Orthorhombic NiPd2O4 from first principles

This crystal was built from Ni3O4 (Cmmm) by replacing 66.7% of the Ni by Pd in an ordered pattern.

How was it computed?
r2SCAN: meta-GGA DFT (our DFT code), gave the structure
HSE06: hybrid DFT (our DFT code), relaxed for itself
PBEsol: plane-wave DFT (our DFT code), relaxed for itself

Computing times, on virtual CPUs of a shared AMD EPYC server
Method | k-points | One run
r2SCAN (our DFT code) | 9×9×14 | 94 s on 1 CPU
PBEsol (our DFT code) | 9×9×14 | 59 s on 1 CPU
r2SCAN+rVV10 (our DFT code) | 9×9×14 | 59 s on 1 CPU
HSE06 (our DFT code) | 7×7×11 | 64 s on 6 CPUs
RPA@r2SCAN (VASP) | n/a | not given
PBEsol+DMFT (w2dynamics) | 14×8×8 | not given
One run is the wall time to compute the 7-atom cell from scratch, at fixed geometry with those k-points, plus any analysis of its bands, orbitals and charges, which differs between methods. The RPA's time for a cell covers about twenty starts of its program, on the primitive cell and several k-meshes, which count as one run. DMFT's k-points and times are for primitive cells, which can have fewer atoms, and one run covers its bands and all the iterations of its loop.

A machine-learned potential finds that this structure, once disturbed, distorts and gains at least 80 meV per atom. The properties listed below are for a state with no moment on Ni. HSE06 tends to make a metal's bands too wide and its moments too large, so a GGA is often nearer to measurement. The density of states is a broadened average over interpolated bands, and can be 20% or more from the value at the Fermi level itself.

What does the calculation predict?
Formation energy (eV/atom): r2SCAN gives −0.511, HSE06 gives −0.252, PBEsol gives −0.432
Volume per atom (Å³): r2SCAN gives 11.58, HSE06 gives 11.45, PBEsol gives 11.43
Density of states within 0.4 eV of E_F (states/eV per atom): r2SCAN gives 0.59, HSE06 gives 0.38, PBEsol gives 0.61

It has no band gap in r2SCAN, and the states at the Fermi level are mainly Pd d, O p and Ni d. It has none in HSE06 either. GAM in the program VASP disagrees on the formation energy, giving −0.102 eV/atom. Dynamical mean-field theory (PBEsol+DMFT in w2dynamics; U = 8.9 eV and J = 0.93 eV on Ni d; U = 5.2 eV and J = 0.7 eV on Pd d; a static U of 8 eV on O p) describes the paramagnet at 600 K. Such results depend on U and J, and some true Mott insulators stay metals. The paramagnet is a metal whose quasiparticles are damped, so its mass enhancement is rough. It has a mass enhancement of 3.4 and unscreened d moments of up to 1.3 μB.

What is known of its stability?
At 0 K, r2SCAN finds it unstable, with imaginary vibration at the zone centre (down to 242i cm⁻¹). The RPA's numerical error is about 5 meV per atom in a crystal with a clear gap and 15 in one without, or at times three times that, so it doesn't resolve smaller differences. Its formation energies count from magnetic elements whose own energies can be 0.1 to 0.2 eV per atom off. In RPA@r2SCAN (VASP), at the r2SCAN geometry, this crystal's formation energy from the elements is −0.404 eV/atom.

Where are the atoms?
The crystal is orthorhombic (Cmmm). Its primitive cell in extended XYZ format, in Å:
7
Lattice="3.38 -4.1012 0 3.38 4.1012 0 0 0 2.9249" pbc="T T T"
O 1.237 0 1.462
O 5.523 0 1.462
O 3.38 -2.232 0
O 3.38 2.232 0
Ni 0 0 0
Pd 1.69 2.051 1.462
Pd 1.69 -2.051 1.462